Monoclinic Sb2TeSe4 from first principles

This crystal was modelled from Sb2Te5 (C2/m) by replacing 80% of the Te by Se in an ordered pattern.

How was it computed?
We optimised the atoms and lattice with plane-wave rev-vdW-DF2 in VASP, keeping the symmetry. For comparison we relaxed it with the hybrid HSE06+D3(BJ) (VASP) and the machine-learned potential SevenNet-l3i5+D3(BJ).

Computing times, on virtual CPUs of a shared Intel Xeon server
Method | k-points | One run
rev-vdW-DF2 (VASP) | 7×7×4 | 1.7 min on 1 CPU
r2SCAN+D3(BJ) (VASP) | 7×7×4 | 2.4 min on 2 CPUs
B1WC (VASP) | 4×4×2 | 2.7 min on 4 CPUs
HSE06+D3(BJ) (VASP) | 4×4×2 | 2 min on 12 CPUs
SevenNet-l3i5+D3(BJ) | n/a | 1 s on 1 CPU
One run is the wall time to compute the 7-atom cell from scratch, at fixed geometry with those k-points, plus any analysis of its bands, orbitals and charges, which differs between methods. Semilocal runs correct the energies, forces and stresses of HSE06+D3(BJ) (VASP) for a coarse k-mesh, and a single run's time leaves them out.

An atom moved by 0.8 Å as the cell relaxed, so its bonds may not be those that it was built with. The cell's proportions changed by 34% as it relaxed. A machine-learned potential finds that this structure, once disturbed, distorts and gains at least 12 meV per atom. Relaxed with rev-vdW-DF2 (Quantum ESPRESSO) in place of rev-vdW-DF2 (VASP), this cell has proportions that differ by 4%, so its geometry is uncertain. Spin-orbit coupling is left out of the properties listed below, though the crystal holds Sb and Te. HSE06+D3(BJ) (VASP): In tests on layered crystals, this functional made a layer's own lattice about 1% too small, and put the layers about 3% too close. The HSE06+D3(BJ) k-mesh is coarse, which can put its gap about 0.1 eV off.

What does the calculation predict?
Method | Band gap (eV) | Formation energy (eV/atom) | Volume per atom (Å³) | Bulk modulus (GPa)
rev-vdW-DF2 | 0.39 | −0.105 | 31.86 | 14
HSE06+D3(BJ) | 0.92 | −0.087 | 29.01 | n/a
SevenNet-l3i5+D3(BJ) | n/a | −0.105 | 31.49 | 13

In rev-vdW-DF2 the gap is indirect; the valence edge is mainly Se p; the conduction edge is mainly Sb p and Se p. In Quantum ESPRESSO, rev-vdW-DF2 gives a band gap of 0.58 eV and a volume per atom of 33.18 Å³. Local-orbital LDA in the program SIESTA disagrees on the band gap, giving 0.04 eV.

What is known of its stability?
At 0 K, rev-vdW-DF2 finds no imaginary vibration at the zone centre.

Where are the atoms?
The crystal is monoclinic (C2/m). Its primitive cell in POSCAR format:
Sb2TeSe4
1.0
0 -3.96 0
-6.7264 1.98 -0.506
2.3347 0 -8.1973
Sb Te Se
2 1 4
Direct
0.6432 0.2864 0.3137
0.3568 0.7136 0.6863
0 0 0
0.8702 0.7404 0.4798
0.1298 0.2596 0.5202
0.5627 0.1254 0.8015
0.4373 0.8746 0.1985